Zr4Ni3P8 (P-4m2)

This crystal was built from Ti4Ni3P8 (P-4m2; itself made from Hf4Ni3As8 by substitution) by replacing Ti by Zr.

PBE: plane-wave DFT (VASP), gave the structure
SevenNet-l3i5: machine-learned potential, relaxed for itself

Computing times, on virtual CPUs of a shared server
Method | k-points | One run
PBE (VASP) | 8×8×2 | 2.4 min on 6 CPUs
SevenNet-l3i5 | n/a | 1.1 s on 1 CPU
One run is the wall time to compute the 15-atom cell from scratch, at fixed geometry with those k-points, plus any analysis of its bands, orbitals and charges, which differs between methods.

The density of states is a broadened average over interpolated bands, and can be 20% or more from the value at the Fermi level itself. The properties listed below are for a state with no moment on Ni. The formation energy's elemental references include orthorhombic P.

The crystal is tetragonal, P-4m2 (No. 115), with a = 3.602 Å, c = 17.613 Å. Its sites are P 2g (0, 1/2, 0.0711), 2g (1/2, 0, 0.4205), 2e (0, 0, 0.2453), 2f (1/2, 1/2, 0.2456); Zr 2g (1/2, 0, 0.1279), 2g (0, 1/2, 0.3626); Ni 1d (0, 0, 1/2), 1b (1/2, 1/2, 0), 1c (1/2, 1/2, 1/2).

Property | PBE | SevenNet-l3i5
Formation energy (eV/atom) | −0.986 | −0.982
Volume per atom (Å³) | 15.24 | 15.26
Density of states within 0.4 eV of E_F (states/eV per atom) | 0.40 | n/a

It has no band gap in PBE.

At 0 K, SevenNet-l3i5 finds it unstable, with imaginary vibration at the zone centre (down to 81i cm⁻¹).